YGaAl2O6 (R3)

This crystal was built from GaAlO3 (R32; itself made from Al2O3 by substitution) by replacing 50% of the Ga by Y in an ordered pattern.

Structure relaxed by PBEsol in the program Quantum ESPRESSO. Also run on that structure: G0W0@PBEsol (VASP) and r2SCAN (GPAW). Relaxed separately: the machine-learned potential MACE-MPA-0.

Computing times, on virtual CPUs of a shared server
Method | k-points | One run
PBEsol (Quantum ESPRESSO) | 7×7×7 | not given
r2SCAN (GPAW) | 7×7×7 | 6.4 min on 8 CPUs
HSE06@PBE (GPAW) | 4×4×4 | 5.1 min on 2 CPUs
G0W0@PBEsol (VASP) | 3×3×3 | not given
MACE-MPA-0 | n/a | under 1 s on 1 CPU
One run is the wall time to compute the 10-atom cell from scratch, at fixed geometry with those k-points, plus any analysis of its bands, orbitals and charges, which differs between methods.

The G0W0@PBEsol gap is rough, as its k-mesh is coarse.

Property | Method and value
Band gap (eV) | PBEsol gives 4.28, G0W0@PBEsol gives 6.45, r2SCAN gives 5.13
Formation energy (eV/atom) | PBEsol gives −2.868, MACE-MPA-0 gives −2.911
Volume per atom (Å³) | PBEsol gives 10.02, MACE-MPA-0 gives 10.32
Bulk modulus (GPa) | MACE-MPA-0 gives 173
Harmonic-mean electron mass (m_e) | PBEsol gives 0.384

In PBEsol the gap is indirect; the valence edge is mainly O p.

At 0 K, MACE-MPA-0 finds no imaginary vibration in a supercell of 80 atoms. Its PBEsol energy of mixing from GaAlO3 and YAlO3 in the R32 structure is −18 meV/atom.

data_YGaAl2O6
_symmetry_space_group_name_H-M 'R3'
_symmetry_Int_Tables_number 146
_cell_length_a 5.106
_cell_length_b 5.106
_cell_length_c 13.318
_cell_angle_alpha 90
_cell_angle_beta 90
_cell_angle_gamma 120
loop_
_atom_site_label
_atom_site_fract_x
_atom_site_fract_y
_atom_site_fract_z
O1 0.3652 0.276 0.3321
O2 0.0007 0.3472 0.1607
Al1 0 0 0.1003
Al2 0 0 0.8943
Y1 0 0 0.6259
Ga1 0 0 0.4011

Y has 6 O at 2.15 to 2.42 Å; Al has 6 O at 1.89 to 1.98 Å; Ga has 6 O at 1.92 to 2.08 Å.